Relaxed structures: Ge

In pure Ge, one Ge atom in 24 (site 1 of 2) was replaced by Si, P or Sb. All runs used one cell of 24 atoms, in which the atoms and the lattice relaxed.

Ge (P43212), relaxed in optB86b-vdW (VASP):
{"group": "P4_32_12", "cell": {"a": 6.03, "c": 7.028}, "sites": [["Ge", "4a", 0.0916, 0.0916, 0], ["Ge", "8b", 0.1317, 0.6741, 0.0135]]}

Ge (P43212), relaxed in PBEsol (CP2K):
{"group": "P4_32_12", "cell": {"a": 6.027, "c": 7.022}, "sites": [["Ge", "4a", 0.0916, 0.0916, 0], ["Ge", "8b", 0.1312, 0.6743, 0.0131]]}

Si substituting for Ge (site 1 of 2) in Ge (P43212), 1 in 24, relaxed in PBE (GPAW):
{"group": "C2", "cell": {"a": 16.527, "b": 8.48, "c": 8.495, "beta": 120.75}, "sites": [["Ge", "2b", 0, 0.4116, 0.5], ["Ge", "4c", 0.0025, 0.0958, 0.2284], ["Ge", "4c", 0.0026, 0.5997, 0.7325], ["Ge", "4c", 0.1221, 0.7701, 0.5236], ["Ge", "4c", 0.1227, 0.2698, 0.024], ["Ge", "4c", 0.1246, 0.7347, 0.0284], ["Ge", "4c", 0.125, 0.5013, 0.2126], ["Ge", "4c", 0.1251, 0.0001, 0.7138], ["Ge", "4c", 0.1266, 0.2281, 0.5246], ["Ge", "4c", 0.2477, 0.9005, 0.4782], ["Ge", "4c", 0.2481, 0.3995, 0.9772], ["Ge", "4c", 0.2495, 0.5876, 0.7494], ["Si", "2a", 0, 0.9139, 0]]}

Si substituting for Ge (site 1 of 2) in Ge (P43212), 1 in 24, relaxed in PBEsol (CP2K):
{"group": "C2", "cell": {"a": 16.396, "b": 8.486, "c": 8.503, "beta": 121.06}, "sites": [["Ge", "2b", 0, 0.4082, 0.5], ["Ge", "4c", 0.0062, 0.0935, 0.2311], ["Ge", "4c", 0.0065, 0.5976, 0.7357], ["Ge", "4c", 0.1181, 0.7712, 0.5215], ["Ge", "4c", 0.1188, 0.2707, 0.0221], ["Ge", "4c", 0.1252, 0.5014, 0.2161], ["Ge", "4c", 0.1253, 0.0002, 0.7175], ["Ge", "4c", 0.128, 0.7343, 0.0341], ["Ge", "4c", 0.1304, 0.227, 0.5302], ["Ge", "4c", 0.2438, 0.9025, 0.4732], ["Ge", "4c", 0.2442, 0.401, 0.972], ["Ge", "4c", 0.2493, 0.5911, 0.7494], ["Si", "2a", 0, 0.9111, 0]]}

P substituting for Ge (site 1 of 2) in Ge (P43212), 1 in 24, relaxed in PBE (GPAW):
{"group": "C2", "cell": {"a": 16.377, "b": 8.525, "c": 8.545, "beta": 120.77}, "sites": [["Ge", "2b", 0, 0.4049, 0.5], ["Ge", "4c", 0.0032, 0.0957, 0.2257], ["Ge", "4c", 0.0045, 0.598, 0.7289], ["Ge", "4c", 0.1196, 0.7716, 0.5242], ["Ge", "4c", 0.1218, 0.2711, 0.027], ["Ge", "4c", 0.1238, 0.5015, 0.2156], ["Ge", "4c", 0.1247, 0.7314, 0.0281], ["Ge", "4c", 0.1261, 0.9997, 0.7182], ["Ge", "4c", 0.1302, 0.2252, 0.5288], ["Ge", "4c", 0.2454, 0.9041, 0.4767], ["Ge", "4c", 0.2458, 0.4026, 0.9715], ["Ge", "4c", 0.2487, 0.591, 0.7467], ["P", "2a", 0, 0.9112, 0]]}

P substituting for Ge (site 1 of 2) in Ge (P43212), 1 in 24, relaxed in PBEsol (CP2K):
{"group": "C2", "cell": {"a": 16.233, "b": 8.533, "c": 8.56, "beta": 121.24}, "sites": [["Ge", "2b", 0, 0.4014, 0.5], ["Ge", "4c", 0.0072, 0.0929, 0.2288], ["Ge", "4c", 0.0091, 0.5957, 0.7327], ["Ge", "4c", 0.1152, 0.7732, 0.5213], ["Ge", "4c", 0.1176, 0.2723, 0.0249], ["Ge", "4c", 0.1236, 0.5013, 0.2191], ["Ge", "4c", 0.1264, 0.9996, 0.722], ["Ge", "4c", 0.1285, 0.731, 0.0353], ["Ge", "4c", 0.1344, 0.224, 0.5352], ["Ge", "4c", 0.2414, 0.9063, 0.4712], ["Ge", "4c", 0.2415, 0.4039, 0.9654], ["Ge", "4c", 0.2484, 0.5947, 0.7465], ["P", "2a", 0, 0.9086, 0]]}

Sb substituting for Ge (site 1 of 2) in Ge (P43212), 1 in 24, relaxed in PBE (GPAW):
{"group": "C2", "cell": {"a": 16.512, "b": 8.638, "c": 8.625, "beta": 121.3}, "sites": [["Ge", "2b", 0, 0.5904, 0.5], ["Ge", "4c", 0.0014, 0.8897, 0.7631], ["Ge", "4c", 0.0032, 0.4028, 0.2775], ["Ge", "4c", 0.1217, 0.228, 0.7204], ["Ge", "4c", 0.1223, 0.7266, 0.2186], ["Ge", "4c", 0.1243, 0.5021, 0.0314], ["Ge", "4c", 0.1258, 0.0009, 0.5376], ["Ge", "4c", 0.1316, 0.7691, 0.7245], ["Ge", "4c", 0.1378, 0.2887, 0.2469], ["Ge", "4c", 0.2443, 0.5928, 0.5144], ["Ge", "4c", 0.2456, 0.0973, 0.0179], ["Ge", "4c", 0.2499, 0.9099, 0.249], ["Sb", "2a", 0, 0.0938, 0]]}

Sb substituting for Ge (site 1 of 2) in Ge (P43212), 1 in 24, relaxed in optB86b-vdW (VASP):
{"group": "C2", "cell": {"a": 16.391, "b": 8.653, "c": 8.642, "beta": 121.68}, "sites": [["Ge", "2b", 0, 0.5937, 0.5], ["Ge", "4c", 0.0057, 0.8917, 0.7686], ["Ge", "4c", 0.0074, 0.4044, 0.2829], ["Ge", "4c", 0.1177, 0.2276, 0.7136], ["Ge", "4c", 0.1181, 0.726, 0.2122], ["Ge", "4c", 0.124, 0.5018, 0.0279], ["Ge", "4c", 0.1256, 0.0011, 0.534], ["Ge", "4c", 0.136, 0.77, 0.7269], ["Ge", "4c", 0.1424, 0.2895, 0.2491], ["Ge", "4c", 0.2401, 0.5906, 0.5113], ["Ge", "4c", 0.2415, 0.095, 0.0137], ["Ge", "4c", 0.2496, 0.907, 0.2481], ["Sb", "2a", 0, 0.0972, 0]]}

Sb substituting for Ge (site 1 of 2) in Ge (P43212), 1 in 24, relaxed in PBEsol (CP2K):
{"group": "C2", "cell": {"a": 16.374, "b": 8.651, "c": 8.64, "beta": 121.68}, "sites": [["Ge", "2b", 0, 0.5935, 0.5], ["Ge", "4c", 0.0054, 0.891, 0.7679], ["Ge", "4c", 0.0072, 0.4043, 0.2829], ["Ge", "4c", 0.118, 0.2275, 0.7138], ["Ge", "4c", 0.1183, 0.7256, 0.2125], ["Ge", "4c", 0.1239, 0.5019, 0.0277], ["Ge", "4c", 0.1256, 0.0011, 0.534], ["Ge", "4c", 0.1359, 0.7702, 0.7268], ["Ge", "4c", 0.1426, 0.2904, 0.2495], ["Ge", "4c", 0.2403, 0.5907, 0.5116], ["Ge", "4c", 0.2416, 0.0951, 0.014], ["Ge", "4c", 0.2494, 0.9071, 0.2479], ["Sb", "2a", 0, 0.0971, 0]]}
